Relaxed structures: ZrO2

In strained ZrO2, one Zr atom in 8 was replaced by Y, Nb or Bi. All runs used one cell of 24 atoms, in which the atoms and the lattice normal to the strained plane relaxed.

ZrO2 (Ccce), under +2% of biaxial strain in the (110) plane, relaxed in PBEsol (GPAW):
{"group": "Ccce", "origin": 2, "cell": {"a": 5.01, "b": 5.174, "c": 5.28}, "sites": [["O", "8h", 0.25, 0, 0.442], ["Zr", "4b", 0, 0.25, 0.75]]}

Y substituting for Zr in ZrO2 (Ccce), under +2% of biaxial strain in the (110) plane, 1 in 8, spin-polarized, relaxed in PBEsol (GPAW):
{"group": "F222", "cell": {"a": 10.104, "b": 10.348, "c": 10.559}, "sites": [["O", "16k", 0.114, 0.1122, 0.651], ["O", "16k", 0.1238, 0.1227, 0.1536], ["O", "16k", 0.1272, 0.1295, 0.4036], ["O", "16k", 0.1336, 0.1369, 0.8912], ["Y", "4a", 0, 0, 0], ["Zr", "4b", 0, 0, 0.5], ["Zr", "8h", 0.25, 0.25, 0.0013], ["Zr", "8i", 0.25, 0.0014, 0.75], ["Zr", "8j", 0.0022, 0.25, 0.75]]}

Nb substituting for Zr in ZrO2 (Ccce), under +2% of biaxial strain in the (110) plane, 1 in 8, spin-polarized, relaxed in PBEsol (GPAW):
{"group": "F222", "cell": {"a": 9.979, "b": 10.348, "c": 10.559}, "sites": [["Nb", "4a", 0, 0, 0], ["O", "16k", 0.1147, 0.1272, 0.9063], ["O", "16k", 0.1209, 0.1245, 0.4029], ["O", "16k", 0.1305, 0.1284, 0.1531], ["O", "16k", 0.1326, 0.1279, 0.6539], ["Zr", "4b", 0, 0, 0.5], ["Zr", "8h", 0.25, 0.25, 0.0008], ["Zr", "8i", 0.25, 0.0041, 0.25], ["Zr", "8j", 0.0024, 0.25, 0.75]]}

Bi substituting for Zr in ZrO2 (Ccce), under +2% of biaxial strain in the (110) plane, 1 in 8, spin-polarized, relaxed in PBEsol (GPAW):
{"group": "F222", "cell": {"a": 10.15, "b": 10.348, "c": 10.559}, "sites": [["Bi", "4a", 0, 0, 0], ["O", "16k", 0.1199, 0.1193, 0.6537], ["O", "16k", 0.1254, 0.1259, 0.4046], ["O", "16k", 0.128, 0.128, 0.1549], ["O", "16k", 0.1312, 0.1323, 0.8954], ["Zr", "4b", 0, 0, 0.5], ["Zr", "8h", 0.25, 0.25, 0.0055], ["Zr", "8i", 0.25, 0.001, 0.75], ["Zr", "8j", 0.0019, 0.25, 0.75]]}
